Relaxed structures: ScGe2SbTe5

In ScGe2SbTe5, every Sc atom was replaced by Y, In or Bi. Each began in the structure of ScGe2SbTe5, and the atoms and the lattice relaxed within its symmetry.

YGe2SbTe5 (P3m1), held on the lattice of ScGe2SbTe5, relaxed in rev-vdW-DF2 (VASP):
{"group": "P3m1", "cell": {"a": 4.215, "c": 17.05}, "sites": [["Ge", "1b", "1/3", "2/3", 0.8947], ["Ge", "1c", "2/3", "1/3", 0.0959], ["Sb", "1a", 0, 0, 0.6781], ["Te", "1a", 0, 0, 0.0031], ["Te", "1b", "1/3", "2/3", 0.2062], ["Te", "1b", "1/3", "2/3", 0.5786], ["Te", "1c", "2/3", "1/3", 0.421], ["Te", "1c", "2/3", "1/3", 0.8029], ["Y", "1a", 0, 0, 0.3195]]}
